Relaxed structures: Sr2FeCuO6

A uniaxial stress strained Sr2FeCuO6 along [111]. Positive strain is tensile. The atoms and the rest of the lattice relaxed, so that the only stress is the imposed one.

Sr2FeCuO6 (Fm-3m), -1.2% uniaxial strain along [111], spin-polarized, relaxed in PBEsol (Quantum ESPRESSO) (doubtful):
{"group": "R-3m", "cell": {"a": 5.401, "c": 13.027}, "sites": [["Cu", "3b", 0, 0, 0.5], ["Fe", "3a", 0, 0, 0], ["O", "18h", 0.0087, 0.5043, 0.7483], ["Sr", "6c", 0, 0, 0.2501]]}

Sr2FeCuO6 (Fm-3m), +1.2% uniaxial strain along [111], spin-polarized, relaxed in PBEsol (Quantum ESPRESSO) (doubtful):
{"group": "R-3m", "cell": {"a": 5.365, "c": 13.343}, "sites": [["Cu", "3b", 0, 0, 0.5], ["Fe", "3a", 0, 0, 0], ["O", "18h", 0.0078, 0.5039, 0.7476], ["Sr", "6c", 0, 0, 0.25]]}

Sr2FeCuO6 (Fm-3m), +2.4% uniaxial strain along [111], spin-polarized, relaxed in PBEsol (Quantum ESPRESSO) (doubtful):
{"group": "R-3m", "cell": {"a": 5.347, "c": 13.502}, "sites": [["Cu", "3b", 0, 0, 0.5], ["Fe", "3a", 0, 0, 0], ["O", "18h", 0.0074, 0.5037, 0.7473], ["Sr", "6c", 0, 0, 0.2501]]}

Sr2FeCuO6 (Fm-3m), +2.4% uniaxial strain along [111], other dimensions held, spin-polarized, relaxed in PBEsol (Quantum ESPRESSO) (doubtful):
{"group": "R-3m", "cell": {"a": 5.383, "c": 13.502}, "sites": [["Cu", "3b", 0, 0, 0.5], ["Fe", "3a", 0, 0, 0], ["O", "18h", 0.008, 0.504, 0.7473], ["Sr", "6c", 0, 0, 0.2501]]}
